Crystal record: GaAsP2Se6 (P21)

The starting structure is that of SnPSe3 (P2_1/c), with Sn replaced by equal parts of Ga and As in one ordered arrangement.

Structure relaxed by PBEsol in the program VASP. Also run on that structure: the hybrid PBE0@PBE (GPAW). Relaxed separately: the machine-learned potential PET-OMat-S.

Computing times, on virtual CPUs of a shared server
Method | k-points | One run
PBEsol (VASP) | 3×3×2 | not given
r2SCAN (GPAW) | 3×3×2 | 10 min on 6 CPUs
PBE0@PBE (GPAW) | 2×2×1 | 83 s on 4 CPUs
PET-OMat-S | n/a | 1.1 s on 1 CPU
One run is the wall time to compute the 20-atom cell from scratch, at fixed geometry with those k-points, plus any analysis of its bands, orbitals and charges, which differs between methods.

The formation energy's elemental references include orthorhombic P.

The crystal is monoclinic (P21). Its primitive cell in POSCAR format:
GaAsP2Se6
1.0
0 0.1829 6.5944
-7.424 0 0
0 -9.6964 0
P Ga As Se
4 2 2 12
Direct
0.6985 0.099 0.3183
0.3015 0.599 0.6817
0.8194 0.8871 0.1786
0.1806 0.3871 0.8214
0.7118 0.3857 0.9822
0.2882 0.8857 0.0178
0.7832 0.616 0.5937
0.2168 0.116 0.4063
0.8798 0.0096 0.9799
0.1202 0.5096 0.0201
0.6114 0.9833 0.514
0.3886 0.4833 0.486
0.0697 0.8174 0.6846
0.9303 0.3174 0.3154
0.3903 0.166 0.8112
0.6097 0.666 0.1888
0.5784 0.7186 0.7923
0.4216 0.2186 0.2077
0.8939 0.3173 0.699
0.1061 0.8173 0.301

Property | Method and value
Band gap (eV) | PBEsol gives 0.42, PBE0@PBE gives 1.62
Formation energy (eV/atom) | PBEsol gives −0.070, PET-OMat-S gives −0.090
Volume per atom (Å³) | PBEsol gives 23.74, PET-OMat-S gives 27.72
Bulk modulus (GPa) | PET-OMat-S gives 9

In PBEsol the gap is nearly direct; the valence edge is mainly Se p and Ga s; the conduction edge is mainly Se p and As p.

At 0 K, PET-OMat-S finds no imaginary vibration in a supercell of 80 atoms.